Relaxed structures: LaAlO3

A uniaxial stress strained LaAlO3 along [110]. Positive strain is tensile. The atoms and the rest of the lattice relaxed, so that the only stress is the imposed one.

LaAlO3 (Pm-3m), -3% uniaxial strain along [110], relaxed in PBE (VASP):
{"group": "Cmmm", "cell": {"a": 5.227, "b": 5.406, "c": 3.852}, "sites": [["Al", "2a", 0, 0, 0], ["La", "2c", 0, 0.5, 0.5], ["O", "2d", 0, 0, 0.5], ["O", "4e", 0.25, 0.25, 0]]}

LaAlO3 (Pm-3m), -3% uniaxial strain along [110], relaxed in PBE+D3(BJ) (CP2K):
{"group": "Cmmm", "cell": {"a": 5.2, "b": 5.375, "c": 3.831}, "sites": [["Al", "2a", 0, 0, 0], ["La", "2c", 0, 0.5, 0.5], ["O", "2d", 0, 0, 0.5], ["O", "4e", 0.25, 0.25, 0]]}

LaAlO3 (Pm-3m), -1.5% uniaxial strain along [110], relaxed in PBE (VASP):
{"group": "Cmmm", "cell": {"a": 5.308, "b": 5.397, "c": 3.831}, "sites": [["Al", "2a", 0, 0, 0], ["La", "2c", 0, 0.5, 0.5], ["O", "2d", 0, 0, 0.5], ["O", "4e", 0.25, 0.25, 0]]}

LaAlO3 (Pm-3m), -1.5% uniaxial strain along [110], relaxed in PBE+D3(BJ) (CP2K):
{"group": "Cmmm", "cell": {"a": 5.281, "b": 5.367, "c": 3.81}, "sites": [["Al", "2a", 0, 0, 0], ["La", "2c", 0, 0.5, 0.5], ["O", "2d", 0, 0, 0.5], ["O", "4e", 0.25, 0.25, 0]]}

LaAlO3 (Pm-3m), +1.5% uniaxial strain along [110], relaxed in PBE (VASP):
{"group": "Cmmm", "cell": {"a": 5.383, "b": 5.47, "c": 3.791}, "sites": [["Al", "2a", 0, 0, 0], ["La", "2c", 0, 0.5, 0.5], ["O", "2d", 0, 0, 0.5], ["O", "4e", 0.25, 0.25, 0]]}

LaAlO3 (Pm-3m), +1.5% uniaxial strain along [110], relaxed in PBE+D3(BJ) (CP2K):
{"group": "Cmmm", "cell": {"a": 5.356, "b": 5.442, "c": 3.772}, "sites": [["Al", "2a", 0, 0, 0], ["La", "2c", 0, 0.5, 0.5], ["O", "2d", 0, 0, 0.5], ["O", "4e", 0.25, 0.25, 0]]}

LaAlO3 (Pm-3m), +3% uniaxial strain along [110], relaxed in PBE (VASP):
{"group": "Cmmm", "cell": {"a": 5.378, "b": 5.551, "c": 3.773}, "sites": [["Al", "2a", 0, 0, 0], ["La", "2c", 0, 0.5, 0.5], ["O", "2d", 0, 0, 0.5], ["O", "4e", 0.25, 0.25, 0]]}

LaAlO3 (Pm-3m), +3% uniaxial strain along [110], relaxed in PBE+D3(BJ) (CP2K):
{"group": "Cmmm", "cell": {"a": 5.353, "b": 5.522, "c": 3.754}, "sites": [["Al", "2a", 0, 0, 0], ["La", "2c", 0, 0.5, 0.5], ["O", "2d", 0, 0, 0.5], ["O", "4e", 0.25, 0.25, 0]]}

LaAlO3 (Pm-3m), +3% uniaxial strain along [110], other dimensions held, relaxed in PBE (VASP):
{"group": "Cmmm", "cell": {"a": 5.389, "b": 5.551, "c": 3.811}, "sites": [["Al", "2a", 0, 0, 0], ["La", "2c", 0, 0.5, 0.5], ["O", "2d", 0, 0, 0.5], ["O", "4e", 0.25, 0.25, 0]]}

LaAlO3 (Pm-3m), +3% uniaxial strain along [110], other dimensions held, relaxed in PBE+D3(BJ) (CP2K):
{"group": "Cmmm", "cell": {"a": 5.361, "b": 5.522, "c": 3.791}, "sites": [["Al", "2a", 0, 0, 0], ["La", "2c", 0, 0.5, 0.5], ["O", "2d", 0, 0, 0.5], ["O", "4e", 0.25, 0.25, 0]]}
